Relaxed structures: BaMgSiS4

One point defect at a time was put into BaMgSiS4: Mg vacancy; S vacancy (site 1 of 3); S interstitial. The perfect cell has 28 atoms. Its lattice was held, and the atoms relaxed.

BaMgSiS4 (P21/m), relaxed in GAM (VASP):
{"group": "P2_1/m", "cell": {"a": 6.148, "b": 6.959, "c": 8.406, "beta": 105.58}, "sites": [["Ba", "2e", 0.2493, 0.75, 0.0669], ["Mg", "2e", 0.1598, 0.75, 0.5174], ["S", "2e", 0.3348, 0.25, 0.097], ["S", "2e", 0.4712, 0.25, 0.5368], ["S", "4f", 0.0089, 0.5183, 0.7083], ["Si", "2e", 0.2272, 0.25, 0.3126]]}

BaMgSiS4 (P21/m), relaxed in r2SCAN+SOC (our DFT code):
{"group": "P2_1/m", "cell": {"a": 6.069, "b": 6.83, "c": 8.38, "beta": 106.27}, "sites": [["Ba", "2e", 0.2472, 0.75, 0.0671], ["Mg", "2e", 0.1667, 0.75, 0.5165], ["S", "2e", 0.3406, 0.25, 0.103], ["S", "2e", 0.464, 0.25, 0.5485], ["S", "4f", 0.0193, 0.5122, 0.7105], ["Si", "2e", 0.222, 0.25, 0.3159]]}

A neutral Mg vacancy in BaMgSiS4 (P21/m), 28-atom cell, relaxed in HSE06 (our DFT code):
27
Lattice="3.7776 0 8.0222 -6.091 6.8279 0.0024 -6.091 -6.8279 0.0024" pbc="T T T"
Ba -4.861 -5.191 0.595
Ba -4.708 1.754 0.56
S -4.188 -1.938 0.725
S -4.362 5.076 0.66
S -6.966 -3.429 2.197
S -0.83 -0.194 2.217
Si -5.526 -1.92 2.279
S -6.696 -0.187 2.335
Si -5.493 5.096 2.438
S -6.745 3.364 2.538
S -3.802 1.31 3.609
Mg -8.131 -1.846 3.819
S -4.196 -4.446 3.862
Mg -1.932 -1.498 3.995
S -4.349 -2.372 4.162
S -4.396 5.389 4.199
Mg -5.943 1.994 4.626
S -7.703 0.265 5.493
Si -2.872 1.696 5.45
Si -2.942 -4.925 5.591
S -1.64 3.392 5.745
S -1.593 -3.321 5.871
S -1.698 0.022 5.992
S -4.48 1.875 6.869
S -4.108 -5.122 7.3
Ba -3.696 5.12 7.392
Ba -3.775 -1.709 7.556

A neutral Mg vacancy in BaMgSiS4 (P21/m), 28-atom cell, relaxed in PBEsol (VASP):
27
Lattice="3.7068 0 7.8923 -6.0228 6.6842 0.0238 -6.0228 -6.6842 0.0238" pbc="T T T"
Ba -4.768 -5.062 0.596
Ba -4.664 1.719 0.557
S -4.148 -1.822 0.74
S -4.273 4.979 0.663
S -0.863 -0.105 2.121
S -6.927 -3.362 2.171
Si -5.495 -1.839 2.299
S -6.68 -0.096 2.349
Si -5.447 5.056 2.413
S -6.695 3.31 2.502
S -3.748 1.186 3.541
S -4.267 -4.432 3.839
Mg -8.092 -1.782 3.777
Mg -1.969 -1.452 3.872
S -4.339 -2.334 4.173
S -4.38 5.475 4.179
Mg -5.923 1.822 4.528
Si -2.804 1.62 5.38
Si -2.939 -4.873 5.531
S -7.621 0.157 5.544
S -1.605 3.338 5.668
S -1.556 -3.282 5.775
S -1.579 -0.024 5.897
S -4.405 1.756 6.819
S -4.095 -5.007 7.257
Ba -3.684 5.001 7.302
Ba -3.731 -1.656 7.424

A neutral Mg vacancy in BaMgSiS4 (P21/m), 28-atom cell, relaxed in r2SCAN (our DFT code):
27
Lattice="3.7476 0 8.0314 -6.0732 6.829 0.0167 -6.0732 -6.829 0.0167" pbc="T T T"
Ba -4.821 -5.19 0.633
Ba -4.701 1.739 0.574
S -4.347 5.078 0.69
S -4.182 -1.895 0.752
S -6.97 -3.423 2.201
S -0.846 -0.175 2.223
Si -5.542 -1.902 2.29
S -6.717 -0.169 2.353
Si -5.499 5.107 2.455
S -6.757 3.371 2.552
S -3.799 1.324 3.628
Mg -8.122 -1.844 3.848
S -4.209 -4.46 3.894
Mg -1.931 -1.518 3.998
S -4.357 -2.365 4.184
S -4.409 5.389 4.228
Mg -5.944 1.985 4.646
S -7.679 0.243 5.538
Si -2.847 1.688 5.466
Si -2.937 -4.941 5.621
S -1.623 3.394 5.754
S -1.581 -3.335 5.894
S -1.662 0.012 5.981
S -4.44 1.839 6.916
S -4.114 -5.131 7.323
Ba -3.707 5.122 7.414
Ba -3.797 -1.69 7.541

A neutral Mg vacancy in BaMgSiS4 (P21/m), 28-atom cell, relaxed in GAM (VASP):
27
Lattice="3.8533 0 8.1146 -6.148 6.9592 -0.0283 -6.148 -6.9592 -0.0283" pbc="T T T"
Ba -4.749 1.781 0.538
Ba -4.9 -5.323 0.613
S -4.434 5.167 0.62
S -4.219 -1.992 0.715
S -6.978 -3.494 2.179
S -0.827 -0.269 2.248
Si -5.548 -1.99 2.256
S -6.709 -0.274 2.36
Si -5.516 5.189 2.418
S -6.725 3.446 2.574
S -3.831 1.433 3.647
Mg -8.177 -1.957 3.786
S -4.141 -4.49 3.898
S -4.342 -2.451 4.141
Mg -1.895 -1.55 4.051
S -4.359 5.568 4.113
Mg -5.985 2.028 4.669
S -7.778 0.341 5.502
Si -2.916 1.738 5.489
Si -2.934 -4.985 5.658
S -1.69 3.431 5.777
S -1.6 -3.387 5.94
S -1.768 0.051 6.02
S -4.512 1.921 6.905
S -4.131 -5.211 7.327
Ba -3.726 5.238 7.407
Ba -3.799 -1.741 7.622

A neutral Mg vacancy in BaMgSiS4 (P21/m), 28-atom cell, relaxed in r2SCAN+SOC (our DFT code):
27
Lattice="3.744 0 8.0341 -6.0685 6.8297 0.0173 -6.0685 -6.8297 0.0173" pbc="T T T"
Ba -4.815 -5.188 0.632
Ba -4.695 1.739 0.578
S -4.341 5.08 0.696
S -4.178 -1.897 0.753
S -6.967 -3.424 2.201
S -0.839 -0.173 2.231
Si -5.54 -1.903 2.289
S -6.715 -0.17 2.348
S -6.758 3.369 2.545
Si -5.497 5.102 2.459
S -3.796 1.315 3.633
S -4.209 -4.458 3.896
Mg -8.116 -1.843 3.851
Mg -1.934 -1.509 4.002
S -4.357 -2.362 4.185
S -4.412 5.354 4.238
Mg -5.935 2.001 4.647
S -7.673 0.247 5.533
Si -2.843 1.69 5.469
Si -2.935 -4.939 5.621
S -1.619 3.395 5.756
S -1.581 -3.331 5.893
S -1.66 0.014 5.988
S -4.438 1.847 6.917
S -4.109 -5.132 7.325
Ba -3.701 5.124 7.419
Ba -3.796 -1.693 7.543

A neutral S vacancy (site 1 of 3) in BaMgSiS4 (P21/m), 28-atom cell, relaxed in HSE06 (our DFT code):
27
Lattice="3.7776 0 8.0222 -6.091 6.8279 0.0024 -6.091 -6.8279 0.0024" pbc="T T T"
Ba -4.87 -5.121 0.305
Ba -4.743 1.707 0.57
S -4.266 -1.732 0.752
S -4.266 5.146 0.752
S -6.843 -0.139 2.333
S -6.843 3.553 2.333
S -6.743 -3.413 2.392
S -0.652 -0.001 2.39
Si -5.414 -1.744 2.508
Si -5.414 5.158 2.508
S -3.972 1.707 3.706
Mg -8.127 -1.781 3.92
Mg -2.036 -1.633 3.917
Mg -6.386 1.707 4.201
S -4.431 -1.85 4.338
Mg 0.115 1.707 4.314
S -4.431 5.264 4.338
Si -3.36 -5.121 5.393
Si -2.929 1.707 5.511
S -1.763 -3.548 5.615
S -7.854 0.134 5.617
S -1.511 0.102 5.731
S -1.511 3.312 5.731
S -4.138 1.707 7.236
S 1.932 1.707 7.415
Ba -3.651 -1.723 7.506
Ba -3.651 5.137 7.506

A neutral S vacancy (site 1 of 3) in BaMgSiS4 (P21/m), 28-atom cell, relaxed in PBEsol (VASP):
27
Lattice="3.7068 0 7.8923 -6.0228 6.6842 0.0238 -6.0228 -6.6842 0.0238" pbc="T T T"
Ba -4.807 -5.013 0.347
Ba -4.693 1.671 0.568
S -4.187 -1.694 0.789
S -4.187 5.036 0.789
S -6.73 -3.368 2.347
S -6.815 -0.084 2.294
S -0.707 0.026 2.323
S -6.815 3.427 2.294
Si -5.401 -1.698 2.506
Si -5.401 5.04 2.506
S -3.859 1.671 3.577
Mg -8.112 -1.754 3.85
Mg -2.089 -1.588 3.826
Mg -6.251 1.671 4.202
Mg 0.131 1.671 4.275
S -4.465 -1.825 4.371
S -4.465 5.167 4.371
Si -3.28 -5.013 5.277
Si -2.881 1.671 5.427
S -1.702 -3.433 5.564
S -7.725 0.091 5.587
S -1.474 0.062 5.681
S -1.474 3.28 5.681
S -4.163 1.671 7.104
S 1.872 1.671 7.262
Ba -3.63 -1.695 7.408
Ba -3.63 5.037 7.408

A neutral S vacancy (site 1 of 3) in BaMgSiS4 (P21/m), 28-atom cell, relaxed in r2SCAN (our DFT code):
27
Lattice="3.7476 0 8.0314 -6.0732 6.829 0.0167 -6.0732 -6.829 0.0167" pbc="T T T"
Ba -4.838 -5.122 0.346
Ba -4.725 1.707 0.59
S -4.253 -1.73 0.785
S -4.253 5.144 0.785
S -6.851 -0.128 2.348
S -6.851 3.542 2.348
S -6.751 -3.415 2.41
S -0.677 0.001 2.393
Si -5.424 -1.74 2.528
Si -5.424 5.155 2.528
S -3.945 1.707 3.711
Mg -2.045 -1.639 3.936
Mg -8.118 -1.776 3.953
Mg -6.364 1.707 4.222
Mg 0.1 1.707 4.325
S -4.448 -1.836 4.367
S -4.448 5.251 4.367
Si -3.329 -5.122 5.394
Si -2.919 1.707 5.527
S -1.736 -3.537 5.64
S -7.809 0.123 5.656
S -1.504 0.095 5.752
S -1.504 3.319 5.752
S -4.15 1.707 7.241
S 1.906 1.707 7.393
Ba -3.67 -1.726 7.519
Ba -3.67 5.141 7.519

A neutral S vacancy (site 1 of 3) in BaMgSiS4 (P21/m), 28-atom cell, relaxed in GAM (VASP):
27
Lattice="3.8533 0 8.1146 -6.148 6.9592 -0.0283 -6.148 -6.9592 -0.0283" pbc="T T T"
Ba -4.913 -5.219 0.268
Ba -4.776 1.74 0.576
S -4.317 -1.771 0.709
S -4.317 5.251 0.709
S -6.855 -0.191 2.338
S -6.855 3.671 2.338
S -6.742 -3.457 2.401
S -0.594 -0.023 2.43
Si -5.426 -1.791 2.478
Si -5.426 5.271 2.478
S -4.05 1.74 3.811
Mg -8.153 -1.817 3.915
Mg -2.005 -1.662 3.943
Mg -6.472 1.74 4.21
S -4.403 -1.864 4.271
S -4.403 5.344 4.271
Mg 0.17 1.74 4.374
Si -3.391 -5.219 5.487
S -1.808 -3.649 5.64
S -7.956 0.17 5.611
Si -2.957 1.74 5.571
S -1.546 0.135 5.76
S -1.546 3.345 5.76
S -4.127 1.74 7.314
S 1.984 1.74 7.521
Ba -3.669 -1.731 7.554
Ba -3.669 5.211 7.554

A neutral S vacancy (site 1 of 3) in BaMgSiS4 (P21/m), 28-atom cell, relaxed in r2SCAN+SOC (our DFT code):
27
Lattice="3.744 0 8.0341 -6.0685 6.8297 0.0173 -6.0685 -6.8297 0.0173" pbc="T T T"
Ba -4.833 -5.122 0.347
Ba -4.722 1.707 0.592
S -4.251 -1.729 0.785
S -4.251 5.144 0.785
S -6.848 -0.127 2.349
S -6.848 3.542 2.349
S -6.747 -3.416 2.411
S -0.678 0.001 2.394
Si -5.421 -1.74 2.529
Si -5.421 5.155 2.529
S -3.942 1.707 3.713
Mg -2.043 -1.639 3.939
Mg -8.111 -1.776 3.956
Mg -6.36 1.707 4.224
Mg 0.1 1.707 4.326
S -4.445 -1.835 4.368
S -4.445 5.25 4.368
Si -3.326 -5.122 5.398
Si -2.917 1.707 5.53
S -1.733 -3.538 5.642
S -7.802 0.123 5.66
S -1.502 0.095 5.754
S -1.502 3.319 5.754
S -4.147 1.707 7.243
S 1.904 1.707 7.396
Ba -3.668 -1.727 7.522
Ba -3.668 5.141 7.522

A neutral S interstitial in BaMgSiS4 (P21/m), 28-atom cell, relaxed in HSE06 (our DFT code):
29
Lattice="3.7776 0 8.0222 -6.091 6.8279 0.0024 -6.091 -6.8279 0.0024" pbc="T T T"
Ba -4.814 1.693 0.44
Ba -5.01 -5.153 0.694
S -4.17 -1.587 0.78
S -4.458 4.999 0.821
S -6.88 -3.216 2.215
S -6.907 -0.021 2.242
Si -5.493 -1.639 2.372
S -0.802 -0.218 2.537
Si -5.495 5.001 2.651
S -6.769 3.33 2.772
S -3.473 1.953 3.133
S -3.857 -4.782 3.638
Mg -8.027 -1.667 3.94
Mg -2.255 -1.912 3.994
Mg -5.728 1.137 4.091
S -4.645 -1.313 4.295
S -4.357 5.368 4.393
Mg 0.436 0.719 4.681
Si -2.708 1.921 5.045
Si -2.918 -5.054 5.484
S -7.547 0.217 5.678
S -1.379 3.407 5.685
S -1.811 0.132 5.776
S -4.597 2.311 6.038
S -1.908 -3.319 6.113
S 1.7 1.238 6.938
Ba -3.97 -1.571 7.567
Ba -3.648 4.953 7.573
S -4.281 1.609 7.954

A neutral S interstitial in BaMgSiS4 (P21/m), 28-atom cell, relaxed in PBEsol (VASP):
29
Lattice="3.7068 0 7.8923 -6.0228 6.6842 0.0238 -6.0228 -6.6842 0.0238" pbc="T T T"
Ba -4.776 1.616 0.452
Ba -4.895 -5.082 0.675
S -4.046 -1.599 0.863
S -4.354 4.943 0.855
S -6.808 -3.257 2.211
S -6.901 -0.048 2.205
Si -5.458 -1.648 2.391
S -0.856 -0.146 2.463
S -6.711 3.237 2.665
Si -5.463 4.943 2.651
S -3.462 1.978 3.085
S -3.772 -4.599 3.557
Mg -2.334 -1.938 3.828
Mg -8.046 -1.7 3.85
Mg -5.724 1.154 4.055
S -4.66 -1.258 4.328
S -4.389 5.338 4.43
Mg 0.336 0.908 4.605
Si -2.705 1.851 5.007
Si -2.856 -4.929 5.421
S -7.489 0.137 5.646
S -1.3 3.304 5.597
S -1.82 0.051 5.709
S -1.757 -3.23 5.995
S -4.58 2.307 6.001
S 1.672 1.346 6.88
Ba -3.94 -1.676 7.434
Ba -3.585 4.891 7.484
S -4.221 1.46 7.869

A neutral S interstitial in BaMgSiS4 (P21/m), 28-atom cell, relaxed in r2SCAN (our DFT code):
29
Lattice="3.7476 0 8.0314 -6.0732 6.829 0.0167 -6.0732 -6.829 0.0167" pbc="T T T"
Ba -4.799 1.695 0.458
Ba -4.997 -5.156 0.707
S -4.159 -1.594 0.807
S -4.434 5.019 0.857
S -6.882 -3.227 2.232
S -6.913 -0.023 2.264
Si -5.499 -1.646 2.389
S -0.823 -0.205 2.541
Si -5.497 5.013 2.673
S -6.762 3.331 2.777
S -3.47 1.943 3.156
S -3.838 -4.794 3.651
Mg -2.257 -1.91 3.997
Mg -8.023 -1.668 3.964
Mg -5.727 1.129 4.115
S -4.648 -1.326 4.315
S -4.371 5.368 4.429
Mg 0.422 0.734 4.692
Si -2.702 1.918 5.069
Si -2.903 -5.046 5.505
S -7.531 0.204 5.718
S -1.368 3.408 5.696
S -1.809 0.123 5.798
S -1.88 -3.312 6.116
S -4.597 2.309 6.056
S 1.691 1.28 6.959
Ba -3.991 -1.592 7.564
Ba -3.658 4.959 7.599
S -4.286 1.602 7.981

A neutral S interstitial in BaMgSiS4 (P21/m), 28-atom cell, relaxed in GAM (VASP):
29
Lattice="3.8533 0 8.1146 -6.148 6.9592 -0.0283 -6.148 -6.9592 -0.0283" pbc="T T T"
Ba -4.809 1.769 0.431
Ba -5.104 -5.191 0.693
S -4.236 -1.621 0.751
S -4.508 5.078 0.793
S -6.946 -3.178 2.197
S -6.881 0.002 2.262
Si -5.526 -1.643 2.355
S -0.756 -0.252 2.571
Si -5.531 5.095 2.615
S -6.807 3.444 2.759
S -3.476 1.936 3.194
S -3.893 -4.956 3.683
Mg -2.226 -1.955 4.022
Mg -8.067 -1.661 3.951
Mg -5.707 1.087 4.14
S -4.634 -1.394 4.259
S -4.367 5.414 4.342
Mg 0.52 0.611 4.725
Si -2.687 1.971 5.086
Si -2.952 -5.163 5.52
S -7.607 0.272 5.676
S -1.435 3.501 5.725
S -1.774 0.203 5.818
S -2.014 -3.4 6.149
S -4.588 2.291 6.081
S 1.75 1.191 6.986
Ba -3.976 -1.498 7.63
Ba -3.681 5.029 7.636
S -4.333 1.718 8.004

A neutral S interstitial in BaMgSiS4 (P21/m), 28-atom cell, relaxed in r2SCAN+SOC (our DFT code):
29
Lattice="3.744 0 8.0341 -6.0685 6.8297 0.0173 -6.0685 -6.8297 0.0173" pbc="T T T"
Ba -4.795 1.695 0.459
Ba -4.995 -5.157 0.709
S -4.159 -1.592 0.804
S -4.431 5.018 0.858
S -6.877 -3.227 2.232
S -6.91 -0.022 2.266
Si -5.496 -1.645 2.388
S -0.824 -0.205 2.543
Si -5.494 5.013 2.675
S -6.758 3.331 2.78
S -3.467 1.945 3.158
S -3.836 -4.794 3.654
Mg -2.253 -1.909 4.003
Mg -8.016 -1.67 3.967
Mg -5.724 1.131 4.116
S -4.644 -1.326 4.315
S -4.368 5.369 4.431
Mg 0.421 0.735 4.694
Si -2.699 1.917 5.071
Si -2.901 -5.048 5.508
S -7.524 0.203 5.721
S -1.364 3.407 5.697
S -1.808 0.122 5.801
S -1.879 -3.314 6.12
S -4.594 2.309 6.057
S 1.69 1.278 6.962
Ba -3.989 -1.59 7.566
Ba -3.656 4.958 7.601
S -4.284 1.604 7.983
